Relaxed structures from a DFT study of W on Ga's site in GaAs (F-43m)

They can include metastable forms, forms that only their symmetry keeps from distorting, and reference structures, such as a clean host or a free molecule. Many lattices were held, and may come from another functional.

A supercell with the defect (32 As, 31 Ga and 1 W atoms, charge +1, net moment 2 μB), relaxed in r2SCAN:
64
Lattice="0 11.3437 0 -11.3437 0 0 0 0 11.3437" pbc="T T T"
Ga -5.672 -0.001 0
W 0 -0.001 0
Ga -2.856 2.855 0.025
Ga -5.672 5.671 0
Ga 0 5.671 0
Ga -8.488 8.487 0.025
As -9.927 1.416 1.417
As -4.263 1.418 1.419
As -7.089 4.254 1.423
As -1.419 4.262 1.419
As -9.925 7.08 1.419
As -4.256 7.087 1.423
As -7.081 9.924 1.419
As -1.417 9.925 1.417
Ga -5.671 2.839 2.84
Ga -8.504 5.671 2.84
Ga -2.84 5.671 2.84
Ga -5.672 8.503 2.84
Ga -2.856 0.024 2.856
Ga -0.025 2.855 2.856
Ga -11.319 8.487 2.856
Ga -8.488 11.318 2.856
As -7.088 1.422 4.256
As -1.419 1.418 4.263
As -9.921 4.254 4.255
As -4.256 4.255 4.256
As -7.088 7.087 4.256
As -1.423 7.087 4.256
As -9.925 9.924 4.263
As -4.255 9.92 4.255
Ga -5.672 -0.001 5.672
Ga 0 -0.001 5.672
Ga -8.504 2.839 5.672
Ga -2.84 2.839 5.672
Ga -5.672 5.671 5.672
Ga 0 5.671 5.672
Ga -8.504 8.503 5.672
Ga -2.84 8.503 5.672
As -9.925 1.418 7.081
As -4.256 1.422 7.088
As -7.088 4.255 7.088
As -1.423 4.254 7.089
As -9.921 7.088 7.088
As -4.256 7.087 7.088
As -7.088 9.92 7.089
As -1.419 9.924 7.081
Ga -8.488 0.024 8.488
Ga -5.672 2.839 8.504
Ga -11.319 2.855 8.488
Ga -8.504 5.671 8.504
Ga -2.84 5.672 8.504
Ga -5.671 8.503 8.504
Ga -0.025 8.487 8.488
Ga -2.856 11.318 8.488
As -7.081 1.418 9.925
As -1.417 1.416 9.927
As -9.925 4.262 9.925
As -4.255 4.254 9.921
As -7.088 7.088 9.921
As -1.419 7.08 9.925
As -9.926 9.925 9.926
As -4.263 9.924 9.925
Ga -8.488 2.855 11.319
Ga -2.856 8.487 11.319

A supercell with the defect (108 As, 107 Ga and 1 W atoms, charge +1, net moment 2 μB), relaxed in r2SCAN:
216
Lattice="0 17.0155 0 -17.0155 0 0 0 0 17.0155" pbc="T T T"
Ga -11.332 0 0
Ga -5.683 0 0
W 0 0 0
Ga -8.508 2.838 0
Ga -2.858 2.858 0.026
Ga -5.674 5.675 0.005
Ga 0 5.683 0
Ga -14.177 8.508 0
Ga -8.508 8.508 0
Ga -2.838 8.508 0
Ga -11.341 11.341 0.005
Ga 0 11.333 0
Ga -14.157 14.158 0.026
Ga -8.508 14.177 0
As -15.599 1.416 1.417
As -9.923 1.418 1.419
As -4.267 1.42 1.42
As -12.759 4.256 1.423
As -7.092 4.256 1.419
As -1.42 4.267 1.42
As -15.597 7.093 1.419
As -9.926 7.089 1.419
As -4.256 7.092 1.419
As -12.76 9.923 1.419
As -7.09 9.926 1.419
As -1.419 9.922 1.419
As -15.596 12.748 1.42
As -9.923 12.76 1.419
As -4.256 12.759 1.423
As -12.748 15.595 1.42
As -7.093 15.597 1.419
As -1.417 15.599 1.417
Ga -8.508 0 2.838
Ga -11.338 2.835 2.835
Ga -5.68 2.844 2.843
Ga -14.18 5.677 2.835
Ga -8.508 5.674 2.837
Ga -2.843 5.681 2.843
Ga -11.342 8.507 2.837
Ga -5.674 8.509 2.837
Ga 0 8.508 2.838
Ga -14.172 11.335 2.843
Ga -8.507 11.342 2.837
Ga -2.835 11.339 2.835
Ga -11.335 14.172 2.843
Ga -5.677 14.18 2.835
Ga -2.858 0.026 2.858
Ga -0.026 2.858 2.858
Ga -16.989 14.158 2.858
Ga -14.157 16.989 2.858
As -12.759 1.422 4.256
As -7.092 1.418 4.256
As -1.42 1.42 4.267
As -15.593 4.256 4.256
As -9.926 4.254 4.255
As -4.256 4.256 4.256
As -12.761 7.089 4.255
As -7.091 7.091 4.255
As -1.419 7.092 4.256
As -15.597 9.923 4.256
As -9.925 9.925 4.255
As -4.255 9.926 4.255
As -12.759 12.759 4.256
As -7.089 12.761 4.255
As -1.423 12.759 4.256
As -15.596 15.595 4.267
As -9.923 15.597 4.256
As -4.256 15.593 4.256
Ga -5.674 0.005 5.674
Ga 0 0 5.683
Ga -14.18 2.835 5.677
Ga -8.508 2.838 5.674
Ga -2.843 2.844 5.68
Ga -11.343 5.673 5.672
Ga -5.674 5.675 5.674
Ga -0.005 5.675 5.674
Ga -14.178 8.507 5.674
Ga -8.508 8.508 5.673
Ga -2.837 8.509 5.674
Ga -17.011 11.341 5.674
Ga -11.341 11.341 5.674
Ga -5.672 11.343 5.672
Ga -14.172 14.172 5.68
Ga -8.507 14.178 5.674
Ga -2.835 14.18 5.677
Ga -11.341 17.011 5.674
As -15.597 1.418 7.093
As -9.926 1.418 7.09
As -4.256 1.418 7.092
As -12.761 4.254 7.089
As -7.091 4.254 7.091
As -1.419 4.256 7.092
As -15.597 7.089 7.09
As -9.926 7.09 7.09
As -4.255 7.091 7.091
As -12.761 9.925 7.091
As -7.09 9.925 7.09
As -1.419 9.926 7.09
As -15.597 12.76 7.092
As -9.925 12.761 7.091
As -4.255 12.761 7.089
As -12.76 15.597 7.092
As -7.09 15.597 7.09
As -1.419 15.597 7.093
Ga -14.177 0 8.508
Ga -8.508 0 8.508
Ga -2.838 0 8.508
Ga -11.342 2.838 8.507
Ga -5.674 2.838 8.508
Ga 0 2.838 8.508
Ga -14.178 5.674 8.507
Ga -8.508 5.673 8.508
Ga -2.837 5.674 8.508
Ga -11.342 8.508 8.508
Ga -5.673 8.508 8.508
Ga 0 8.508 8.508
Ga -14.178 11.342 8.508
Ga -8.508 11.342 8.508
Ga -2.837 11.342 8.507
Ga -11.342 14.178 8.508
Ga -5.674 14.178 8.507
Ga 0 14.177 8.508
As -12.76 1.418 9.924
As -7.09 1.418 9.926
As -1.419 1.418 9.923
As -15.597 4.256 9.924
As -9.925 4.254 9.925
As -4.255 4.254 9.926
As -12.761 7.091 9.925
As -7.09 7.09 9.926
As -1.419 7.089 9.926
As -15.597 9.926 9.926
As -9.926 9.925 9.926
As -4.255 9.925 9.925
As -12.761 12.761 9.926
As -7.091 12.761 9.925
As -1.419 12.76 9.924
As -15.597 15.597 9.923
As -9.926 15.597 9.926
As -4.256 15.597 9.924
Ga -11.341 0.005 11.341
Ga 0 0 11.332
Ga -14.172 2.844 11.335
Ga -8.507 2.838 11.342
Ga -2.835 2.835 11.338
Ga -17.011 5.675 11.341
Ga -11.341 5.675 11.341
Ga -5.672 5.673 11.343
Ga -14.178 8.509 11.342
Ga -8.508 8.508 11.342
Ga -2.837 8.507 11.342
Ga -11.343 11.343 11.343
Ga -5.674 11.341 11.341
Ga -0.005 11.341 11.341
Ga -14.18 14.18 11.338
Ga -8.508 14.178 11.342
Ga -2.843 14.172 11.335
Ga -5.674 17.011 11.341
As -15.596 1.42 12.748
As -1.42 15.595 12.748
As -9.923 1.418 12.76
As -4.256 1.422 12.759
As -12.759 4.256 12.759
As -7.089 4.254 12.761
As -1.423 4.256 12.759
As -15.597 7.092 12.76
As -9.925 7.091 12.761
As -4.255 7.089 12.761
As -12.761 9.926 12.761
As -7.091 9.925 12.761
As -1.419 9.923 12.76
As -15.593 12.759 12.759
As -9.926 12.761 12.761
As -4.256 12.759 12.759
As -12.759 15.593 12.759
As -7.092 15.597 12.76
Ga -14.157 0.026 14.157
Ga -8.508 0 14.177
Ga -11.335 2.844 14.172
Ga -5.677 2.835 14.18
Ga -16.989 2.858 14.157
Ga -14.172 5.681 14.172
Ga -8.507 5.674 14.178
Ga -2.835 5.677 14.18
Ga -11.342 8.509 14.178
Ga -5.674 8.507 14.178
Ga 0 8.508 14.177
Ga -14.18 11.339 14.18
Ga -8.508 11.342 14.178
Ga -2.843 11.335 14.172
Ga -11.338 14.18 14.18
Ga -5.68 14.172 14.172
Ga -0.026 14.158 14.157
Ga -2.858 16.989 14.157
As -12.748 1.42 15.596
As -7.093 1.418 15.597
As -1.417 1.416 15.599
As -15.596 4.267 15.596
As -9.923 4.256 15.597
As -4.256 4.256 15.593
As -12.76 7.092 15.597
As -7.09 7.089 15.597
As -1.419 7.093 15.597
As -15.597 9.922 15.597
As -9.926 9.926 15.597
As -4.256 9.923 15.597
As -1.42 12.748 15.596
As -12.759 12.759 15.593
As -7.092 12.76 15.597
As -15.599 15.599 15.599
As -9.923 15.597 15.597
As -4.267 15.595 15.596
Ga -14.157 2.858 16.989
Ga -11.341 5.675 17.011
Ga -5.674 11.341 17.011
Ga -2.858 14.158 16.989

A supercell with the defect (32 As, 31 Ga and 1 W atoms, charge +1, net moment 2 μB), relaxed in HSE06 with r2SCAN's correction to the forces for the k-mesh:
64
Lattice="0 11.3332 0 -11.3332 0 0 0 0 11.3332" pbc="T T T"
Ga -5.667 0 0
Ga -2.853 2.853 0.027
Ga -5.667 5.666 0
Ga 0 5.667 0
Ga -8.481 8.48 0.027
W -0.001 11.332 0.001
As -9.915 1.418 1.416
As -4.259 1.418 1.418
As -7.082 4.251 1.42
As -1.418 4.26 1.418
As -9.915 7.075 1.418
As -4.251 7.082 1.421
As -7.073 9.916 1.418
As -1.418 9.915 1.418
Ga -5.667 2.837 2.837
Ga -8.496 5.666 2.837
Ga -2.837 5.667 2.837
Ga -5.667 8.496 2.837
Ga -2.853 0.025 2.853
Ga -0.027 2.853 2.853
Ga -11.308 8.48 2.853
Ga -8.481 11.307 2.853
As -7.082 1.422 4.25
As -1.418 1.418 4.259
As -9.912 4.251 4.25
As -4.251 4.252 4.251
As -7.081 7.082 4.251
As -1.421 7.082 4.251
As -9.915 9.916 4.259
As -4.251 9.913 4.251
Ga -5.667 0 5.667
Ga 0 0 5.667
Ga -8.497 2.837 5.667
Ga -2.837 2.837 5.667
Ga -5.667 5.666 5.667
Ga 0 5.666 5.667
Ga -8.496 8.496 5.667
Ga -2.837 8.496 5.667
As -9.915 1.418 7.074
As -4.25 1.422 7.082
As -7.082 4.252 7.082
As -1.42 4.251 7.082
As -9.912 7.083 7.082
As -4.251 7.082 7.081
As -7.082 9.913 7.082
As -1.418 9.916 7.073
Ga -8.48 0.026 8.48
Ga -5.667 2.837 8.497
Ga -11.308 2.853 8.48
Ga -8.497 5.667 8.497
Ga -2.837 5.666 8.496
Ga -5.667 8.496 8.496
Ga -0.027 8.48 8.48
Ga -2.853 11.307 8.481
As -7.074 1.418 9.915
As -1.416 1.418 9.915
As -9.915 4.26 9.915
As -4.25 4.251 9.912
As -7.082 7.083 9.912
As -1.418 7.075 9.915
As -9.915 9.917 9.915
As -4.259 9.916 9.915
Ga -8.48 2.853 11.308
Ga -2.853 8.48 11.308

A supercell with the defect (32 As, 31 Ga and 1 W atoms, charge +1, net moment 2 μB), relaxed in PBEsol with r2SCAN's correction to the forces for the k-mesh:
64
Lattice="0 11.3667 0 -11.3667 0 0 0 0 11.3667" pbc="T T T"
Ga -5.683 0.001 -0.001
Ga -2.856 2.858 0.023
Ga -5.685 5.681 0.001
Ga 0.001 5.685 -0.001
Ga -8.508 8.511 0.023
W -0.004 11.362 0.004
As -9.96 1.407 1.403
As -4.27 1.423 1.42
As -7.104 4.262 1.428
As -1.419 4.273 1.419
As -9.944 7.097 1.42
As -4.263 7.103 1.426
As -7.094 9.947 1.419
As -1.408 9.958 1.408
Ga -5.683 2.843 2.846
Ga -8.524 5.684 2.846
Ga -2.846 5.68 2.846
Ga -5.686 8.521 2.846
Ga -2.861 0.026 2.861
Ga -0.023 2.858 2.856
Ga -11.341 8.506 2.861
Ga -8.509 11.344 2.856
As -7.103 1.425 4.263
As -1.42 1.423 4.27
As -9.941 4.263 4.263
As -4.264 4.264 4.264
As -7.103 7.102 4.264
As -1.426 7.103 4.263
As -9.944 9.947 4.27
As -4.263 9.94 4.263
Ga 0.001 0.001 5.683
Ga -8.521 2.845 5.684
Ga -2.846 2.843 5.683
Ga -5.684 5.683 5.684
Ga -0.001 5.681 5.685
Ga -8.524 8.521 5.683
Ga -2.846 8.521 5.686
Ga -5.685 11.365 5.685
As -9.944 1.423 7.094
As -4.263 1.426 7.104
As -7.102 4.265 7.102
As -1.428 4.262 7.104
As -9.941 7.104 7.103
As -4.264 7.102 7.103
As -7.104 9.939 7.104
As -1.419 9.947 7.094
Ga -8.508 0.024 8.508
Ga -5.684 2.845 8.521
Ga -11.343 2.858 8.509
Ga -8.521 5.682 8.521
Ga -2.846 5.684 8.524
Ga -5.683 8.521 8.524
Ga -0.023 8.511 8.508
Ga -2.856 11.344 8.509
As -7.094 1.423 9.944
As -9.944 4.273 9.944
As -4.263 4.263 9.941
As -7.103 7.104 9.941
As -1.42 7.097 9.944
As -4.27 9.947 9.944
As -1.403 1.407 9.96
As -9.96 9.963 9.96
Ga -8.509 2.858 11.343
Ga -2.861 8.506 11.341
